Relaxed structures: HfZr3O8

In HfZr3O8, one Zr atom in 12 (site 1 of 2) was replaced by Y, Nb or Ta. All runs used one cell of 48 atoms, in which the atoms and the lattice relaxed.

Y substituting for Zr (site 1 of 2) in HfZr3O8 (I-42m), 1 in 12, spin-polarized, relaxed in r2SCAN:
{"group": "I-4", "cell": {"a": 7.224, "c": 20.902}, "sites": [["Hf", "8g", 0.2471, 0.7495, 0.6253], ["O", "8g", 0.0003, 0.7323, 0.5549], ["O", "8g", 0.0005, 0.7476, 0.8001], ["O", "8g", 0.0006, 0.7493, 0.2984], ["O", "8g", 0.0013, 0.7539, 0.6763], ["O", "8g", 0.0014, 0.255, 0.0482], ["O", "8g", 0.0015, 0.2307, 0.9229], ["O", "8g", 0.0017, 0.2488, 0.423], ["O", "8g", 0.0019, 0.7516, 0.1735], ["Y", "2b", 0, 0, 0.5], ["Zr", "2a", 0, 0, 0], ["Zr", "2c", 0, 0.5, 0.25], ["Zr", "2d", 0, 0.5, 0.75], ["Zr", "4e", 0, 0, 0.249], ["Zr", "4f", 0, 0.5, 0.5], ["Zr", "8g", 0.2488, 0.2502, 0.6253]]}

Y substituting for Zr (site 1 of 2) in HfZr3O8 (I-42m), 1 in 12, spin-polarized, relaxed in PBEsol:
{"group": "I-4", "cell": {"a": 7.192, "c": 20.703}, "sites": [["Hf", "8g", 0.2475, 0.7495, 0.6253], ["O", "8g", 0, 0.7465, 0.8013], ["O", "8g", 0.0001, 0.7483, 0.2996], ["O", "8g", 0.0005, 0.2552, 0.0496], ["O", "8g", 0.0006, 0.7328, 0.5558], ["O", "8g", 0.0009, 0.2316, 0.9244], ["O", "8g", 0.0009, 0.7558, 0.6774], ["O", "8g", 0.0011, 0.2491, 0.4242], ["O", "8g", 0.0013, 0.7537, 0.1748], ["Y", "2b", 0, 0, 0.5], ["Zr", "2a", 0, 0, 0], ["Zr", "2c", 0, 0.5, 0.25], ["Zr", "2d", 0, 0.5, 0.75], ["Zr", "4e", 0, 0, 0.249], ["Zr", "4f", 0, 0.5, 0.5], ["Zr", "8g", 0.2487, 0.2502, 0.6253]]}

Nb substituting for Zr (site 1 of 2) in HfZr3O8 (I-42m), 1 in 12, spin-polarized, relaxed in r2SCAN:
{"group": "I-4", "cell": {"a": 7.187, "c": 20.851}, "sites": [["Hf", "8g", 0.2493, 0.2504, 0.3752], ["Nb", "2b", 0, 0, 0.5], ["O", "8g", 0, 0.2442, 0.0499], ["O", "8g", 0.0001, 0.75, 0.2997], ["O", "8g", 0.0002, 0.7501, 0.7994], ["O", "8g", 0.0002, 0.2413, 0.5482], ["O", "8g", 0.0013, 0.2626, 0.4242], ["O", "8g", 0.0013, 0.7507, 0.1743], ["O", "8g", 0.0014, 0.2623, 0.9243], ["O", "8g", 0.0014, 0.7506, 0.6737], ["Zr", "2a", 0, 0, 0], ["Zr", "2c", 0, 0.5, 0.25], ["Zr", "2d", 0, 0.5, 0.75], ["Zr", "4e", 0, 0, 0.2501], ["Zr", "4f", 0, 0.5, 0.0008], ["Zr", "8g", 0.2492, 0.75, 0.3751]]}

Nb substituting for Zr (site 1 of 2) in HfZr3O8 (I-42m), 1 in 12, spin-polarized, relaxed in PBEsol:
{"group": "I-4", "cell": {"a": 7.156, "c": 20.646}, "sites": [["Hf", "8g", 0.2491, 0.2504, 0.3751], ["Nb", "2b", 0, 0, 0.5], ["O", "8g", 0.0001, 0.7595, 0.5493], ["O", "8g", 0.0004, 0.7562, 0.0511], ["O", "8g", 0.0004, 0.249, 0.8005], ["O", "8g", 0.0005, 0.2493, 0.3009], ["O", "8g", 0.0008, 0.749, 0.1755], ["O", "8g", 0.0008, 0.2616, 0.4257], ["O", "8g", 0.0009, 0.7489, 0.6748], ["O", "8g", 0.001, 0.2628, 0.9254], ["Zr", "2a", 0, 0, 0], ["Zr", "2c", 0, 0.5, 0.25], ["Zr", "2d", 0, 0.5, 0.75], ["Zr", "4e", 0, 0, 0.2501], ["Zr", "4f", 0, 0.5, 0.0005], ["Zr", "8g", 0.2492, 0.75, 0.3752]]}

Ta substituting for Zr (site 1 of 2) in HfZr3O8 (I-42m), 1 in 12, spin-polarized, relaxed in r2SCAN:
{"group": "I-4", "cell": {"a": 7.188, "c": 20.845}, "sites": [["Hf", "8g", 0.2492, 0.2506, 0.3752], ["O", "8g", 0, 0.7558, 0.0499], ["O", "8g", 0.0001, 0.7501, 0.2997], ["O", "8g", 0.0002, 0.7502, 0.7993], ["O", "8g", 0.0004, 0.2413, 0.5477], ["O", "8g", 0.0013, 0.7505, 0.1743], ["O", "8g", 0.0013, 0.2622, 0.4242], ["O", "8g", 0.0015, 0.7503, 0.6735], ["O", "8g", 0.0015, 0.2625, 0.9243], ["Ta", "2b", 0, 0, 0.5], ["Zr", "2a", 0, 0, 0], ["Zr", "2c", 0, 0.5, 0.25], ["Zr", "2d", 0, 0.5, 0.75], ["Zr", "4e", 0, 0, 0.2502], ["Zr", "4f", 0, 0.5, 0.0007], ["Zr", "8g", 0.2493, 0.7499, 0.3752]]}

Ta substituting for Zr (site 1 of 2) in HfZr3O8 (I-42m), 1 in 12, spin-polarized, relaxed in PBEsol:
{"group": "I-4", "cell": {"a": 7.159, "c": 20.633}, "sites": [["Hf", "8g", 0.249, 0.7494, 0.125], ["O", "8g", 0.0002, 0.7564, 0.0514], ["O", "8g", 0.0003, 0.2487, 0.8004], ["O", "8g", 0.0004, 0.2492, 0.3011], ["O", "8g", 0.0004, 0.2392, 0.5486], ["O", "8g", 0.0008, 0.7488, 0.1758], ["O", "8g", 0.001, 0.7483, 0.6745], ["O", "8g", 0.0011, 0.2601, 0.4258], ["O", "8g", 0.0013, 0.2641, 0.9255], ["Ta", "2b", 0, 0, 0.5], ["Zr", "2a", 0, 0, 0], ["Zr", "2c", 0, 0.5, 0.25], ["Zr", "2d", 0, 0.5, 0.75], ["Zr", "4e", 0, 0, 0.2504], ["Zr", "4f", 0, 0.5, 0.0007], ["Zr", "8g", 0.2494, 0.7496, 0.3751]]}
